Relaxed structures: W2TiVO8

One point defect at a time was put into W2TiVO8: O vacancy (next to 2 Ti and 1 W); O vacancy (next to 2 V and 1 W). The perfect cell has 24 atoms. Its lattice was held, and the atoms relaxed.

W2TiVO8 (P2/m), spin-polarized, not the ground state, relaxed in r2SCAN:
{"group": "P2/m", "cell": {"a": 4.754, "b": 2.864, "c": 9.489, "beta": 91.75}, "sites": [["O", "2m", 0.1982, 0, 0.6423], ["O", "2m", 0.2138, 0, 0.149], ["O", "2n", 0.2865, 0.5, 0.8946], ["O", "2n", 0.3, 0.5, 0.3959], ["Ti", "1g", 0.5, 0, 0.5], ["V", "1d", 0.5, 0, 0], ["W", "2n", 0.0031, 0.5, 0.754]]}

W2TiVO8 (P2/m), spin-polarized, not the ground state, relaxed in PBEsol (doubtful):
{"group": "P2/m", "cell": {"a": 4.745, "b": 2.821, "c": 9.48, "beta": 91.77}, "sites": [["O", "2m", 0.204, 0, 0.6448], ["O", "2m", 0.2161, 0, 0.1452], ["O", "2n", 0.2908, 0.5, 0.898], ["O", "2n", 0.2975, 0.5, 0.3963], ["Ti", "1g", 0.5, 0, 0.5], ["V", "1d", 0.5, 0, 0], ["W", "2n", 0.0008, 0.5, 0.7539]]}

W2TiVO8 (P2/m), spin-polarized, not the ground state, relaxed in r2SCAN+D3(BJ):
{"group": "P2/m", "cell": {"a": 4.744, "b": 2.857, "c": 9.465, "beta": 91.72}, "sites": [["O", "2m", 0.1984, 0, 0.6421], ["O", "2m", 0.2145, 0, 0.1488], ["O", "2n", 0.2867, 0.5, 0.8948], ["O", "2n", 0.3003, 0.5, 0.3957], ["Ti", "1g", 0.5, 0, 0.5], ["V", "1d", 0.5, 0, 0], ["W", "2n", 0.0029, 0.5, 0.754]]}

A neutral O vacancy (next to 2 Ti and 1 W) in W2TiVO8 (P2/m), 24-atom cell, spin-polarized, not the ground state, relaxed in r2SCAN:
23
Lattice="-4.7536 -2.8639 0.0723 4.7536 -2.8639 -0.0723 -0.1448 -2.8639 9.488" pbc="T T T"
O -1.453 -4.296 0.968
O -1.338 -1.432 0.996
O 1.031 -2.936 1.479
O -3.723 -2.792 1.551
W -0.175 -4.296 2.228
W -0.043 -1.432 2.348
O -0.954 -5.698 3.433
O -0.954 -2.894 3.433
O -3.375 -4.296 3.782
Ti -2.424 -5.661 4.83
Ti -2.424 -2.931 4.83
O 3.245 -4.296 5.66
O -1.5 -4.296 5.815
O 0.84 -5.687 6.034
O 0.84 -2.905 6.034
W -0.13 -7.16 7.111
W -0.056 -4.296 7.191
O 3.608 -5.73 8.009
O -1.145 -5.726 8.081
O 1.216 -7.16 8.435
O 1.245 -4.296 8.509
V 2.215 -5.798 9.425
V -2.539 -5.658 9.497

A neutral O vacancy (next to 2 Ti and 1 W) in W2TiVO8 (P2/m), 24-atom cell, spin-polarized, not the ground state, relaxed in PBEsol (doubtful):
23
Lattice="-4.7441 -2.8213 0.0731 4.7441 -2.8213 -0.0731 -0.1462 -2.8213 9.4792" pbc="T T T"
O -1.41 -4.232 0.95
O -1.35 -1.411 0.974
O 1.057 -2.859 1.425
O -3.688 -2.783 1.499
W -0.118 -4.232 2.269
W -0.034 -1.411 2.331
O -0.985 -5.624 3.422
O -0.985 -2.84 3.422
O -3.38 -4.232 3.799
Ti -2.428 -5.606 4.805
Ti -2.428 -2.858 4.805
O 3.229 -4.232 5.661
O -1.531 -4.232 5.794
O 0.842 -5.608 6.04
O 0.842 -2.856 6.04
W -0.129 -7.053 7.119
W -0.091 -4.232 7.168
O 3.583 -5.633 8.036
O -1.161 -5.652 8.109
O 1.241 -7.053 8.465
O 1.249 -4.232 8.522
V 2.211 -5.683 9.421
V -2.534 -5.603 9.494

A neutral O vacancy (next to 2 Ti and 1 W) in W2TiVO8 (P2/m), 24-atom cell, spin-polarized, not the ground state, relaxed in r2SCAN+D3(BJ):
23
Lattice="-4.743 -2.8568 0.0709 4.743 -2.8568 -0.0709 -0.1421 -2.8568 9.4644" pbc="T T T"
O -1.443 -4.285 0.967
O -1.333 -1.428 0.989
O 1.036 -2.926 1.472
O -3.707 -2.787 1.543
W -0.164 -4.285 2.23
W -0.041 -1.428 2.34
O -0.953 -5.686 3.428
O -0.953 -2.884 3.428
O -3.367 -4.285 3.771
Ti -2.42 -5.65 4.813
Ti -2.42 -2.92 4.813
O 3.236 -4.285 5.65
O -1.504 -4.285 5.802
O 0.835 -5.671 6.014
O 0.835 -2.899 6.014
W -0.127 -7.142 7.094
W -0.059 -4.285 7.171
O 3.599 -5.714 7.993
O -1.144 -5.713 8.064
O 1.219 -7.142 8.416
O 1.243 -4.285 8.49
V 2.214 -5.779 9.404
V -2.529 -5.648 9.475

A neutral O vacancy (next to 2 V and 1 W) in W2TiVO8 (P2/m), 24-atom cell, spin-polarized, not the ground state, relaxed in r2SCAN:
23
Lattice="-4.7536 -2.8639 0.0723 4.7536 -2.8639 -0.0723 -0.1448 -2.8639 9.488" pbc="T T T"
O -1.39 -4.296 0.984
O -1.423 -1.432 0.987
O -3.794 -2.884 1.437
O 0.959 -2.844 1.365
W -0.056 -4.296 2.314
W -0.129 -1.432 2.279
O -1.046 -5.734 3.372
O -1.046 -2.858 3.372
O 1.321 -4.296 3.728
O -3.446 -4.296 3.837
Ti -2.44 -5.704 4.781
Ti -2.44 -2.888 4.781
O -1.646 -4.296 5.649
O 3.257 -4.296 5.652
O 0.864 -5.645 6.175
O 0.864 -2.947 6.175
W -0.037 -7.16 7.182
W 0.219 -4.296 7.461
O 3.703 -5.777 8.01
O -1.05 -5.678 8.082
O 1.284 -7.16 8.486
V -2.585 -5.807 9.441
V 2.169 -5.649 9.369

A neutral O vacancy (next to 2 V and 1 W) in W2TiVO8 (P2/m), 24-atom cell, spin-polarized, not the ground state, relaxed in PBEsol (doubtful):
23
Lattice="-4.7441 -2.8213 0.0731 4.7441 -2.8213 -0.0731 -0.1462 -2.8213 9.4792" pbc="T T T"
O -1.421 -4.232 0.985
O -1.424 -1.411 0.991
O 0.977 -2.81 1.32
O -3.768 -2.833 1.393
W -0.038 -4.232 2.32
W -0.091 -1.411 2.295
O -1.012 -5.639 3.375
O -1.012 -2.825 3.375
O 1.363 -4.232 3.722
O -3.389 -4.232 3.814
Ti -2.434 -5.628 4.797
Ti -2.434 -2.836 4.797
O -1.496 -4.232 5.737
O 3.28 -4.232 5.668
O 0.904 -5.614 6.133
O 0.904 -2.85 6.133
W -0.071 -7.053 7.176
W -0.028 -4.232 7.239
O -1.156 -5.637 8.133
O 3.588 -5.648 8.06
O 1.277 -7.053 8.527
V -2.577 -5.719 9.448
V 2.167 -5.566 9.375

A neutral O vacancy (next to 2 V and 1 W) in W2TiVO8 (P2/m), 24-atom cell, spin-polarized, not the ground state, relaxed in r2SCAN+D3(BJ):
23
Lattice="-4.743 -2.8568 0.0709 4.743 -2.8568 -0.0709 -0.1421 -2.8568 9.4644" pbc="T T T"
O -1.388 -4.285 0.979
O -1.422 -1.428 0.981
O -3.783 -2.877 1.429
O 0.96 -2.837 1.358
W -0.054 -4.285 2.309
W -0.127 -1.428 2.274
O -1.044 -5.719 3.364
O -1.044 -2.851 3.364
O 1.321 -4.285 3.719
O -3.438 -4.285 3.827
Ti -2.433 -5.689 4.772
Ti -2.433 -2.881 4.772
O -1.634 -4.285 5.641
O 3.252 -4.285 5.64
O 0.864 -5.631 6.156
O 0.864 -2.939 6.156
W -0.036 -7.142 7.164
W 0.22 -4.285 7.443
O 3.692 -5.762 7.993
O -1.051 -5.665 8.064
O 1.284 -7.142 8.467
V 2.165 -5.633 9.343
V -2.578 -5.794 9.414
